Relaxed structures: ZrTiN2

Films of ZrTiN2 with (100) faces were cut to different thicknesses. Each has the bulk's composition, and bare surfaces. The in-plane lattice was held at the bulk's, and all atoms relaxed.

ZrTiN2 (C2/m), relaxed in PBE (Quantum ESPRESSO):
{"group": "C2/m", "cell": {"a": 13.701, "b": 3.132, "c": 6.267, "beta": 103.32}, "sites": [["N", "4i", 0.0045, 0.5, 0.2638], ["N", "4i", 0.1667, 0, 0.5697], ["N", "4i", 0.1674, 0, 0.0932], ["Ti", "2c", 0, 0, 0.5], ["Ti", "4i", 0.1656, 0.5, 0.3393], ["Zr", "2a", 0, 0, 0], ["Zr", "4i", 0.166, 0.5, 0.824]]}

The (100) surface of ZrTiN2 (C2/m), 6.7 Å film, relaxed in PBE (Quantum ESPRESSO):
12
Lattice="3.1323 0 0 0 6.2667 0 0 0 17.4656" pbc="T T F"
N 1.566 1.646 6.424
N 1.566 4.637 6.492
Zr 0 6.261 6.585
Ti 0 3.159 6.719
Zr 1.566 1.581 8.733
N 0 3.223 8.736
Ti 1.566 4.714 8.733
N 0 6.205 8.73
Ti 0 0.002 10.747
Zr 0 3.167 10.881
N 1.566 1.515 11.042
N 1.566 4.791 10.974

The (100) surface of ZrTiN2 (C2/m), 13.3 Å film, relaxed in PBE (Quantum ESPRESSO):
24
Lattice="3.1323 0 0 0 6.2667 0 0 0 24.1341" pbc="T T F"
N 1.566 1.65 6.441
N 1.566 4.648 6.497
Zr 0 0 6.597
Ti 0 3.167 6.697
N 0 3.229 8.679
N 0 6.212 8.75
Zr 1.566 1.584 8.758
Ti 1.566 4.727 8.757
Zr 0 3.212 10.931
Ti 0 6.248 10.892
N 1.566 1.525 10.992
N 1.566 4.811 10.982
N 0 3.217 13.142
Zr 1.566 1.53 13.204
Ti 1.566 4.761 13.242
N 0 6.198 13.152
Ti 0 0.015 15.377
Zr 0 3.158 15.376
N 1.566 4.797 15.384
N 1.566 1.513 15.455
Ti 1.566 1.575 17.438
Zr 1.566 4.742 17.537
N 0 0.094 17.638
N 0 3.092 17.693

The (100) surface of ZrTiN2 (C2/m), 20.0 Å film, relaxed in PBE (Quantum ESPRESSO):
36
Lattice="3.1323 0 0 0 6.2667 0 0 0 30.8026" pbc="T T F"
N 1.566 1.654 6.445
N 1.566 4.653 6.502
Zr 0 0.005 6.599
Ti 0 3.17 6.699
N 0 3.233 8.682
Zr 1.566 1.589 8.763
Ti 1.566 4.731 8.762
N 0 6.216 8.751
Zr 0 3.216 10.936
Ti 0 6.251 10.897
N 1.566 1.529 10.996
N 1.566 4.814 10.976
Zr 1.566 1.535 13.208
N 0 3.219 13.157
Ti 1.566 4.767 13.229
N 0 6.206 13.162
N 1.566 4.802 15.336
Ti 0 0.028 15.401
Zr 0 3.162 15.401
N 1.566 1.521 15.466
N 0 0.117 17.641
Ti 1.566 1.556 17.573
N 0 3.104 17.646
Zr 1.566 4.789 17.594
N 1.566 1.509 19.826
N 1.566 4.794 19.807
Ti 0 0.072 19.905
Zr 0 3.108 19.867
Ti 1.566 1.592 22.041
Zr 1.566 4.735 22.04
N 0 0.107 22.052
N 0 3.09 22.121
Ti 0 3.153 24.103
Zr 0 0.051 24.204
N 1.566 1.671 24.3
N 1.566 4.669 24.357
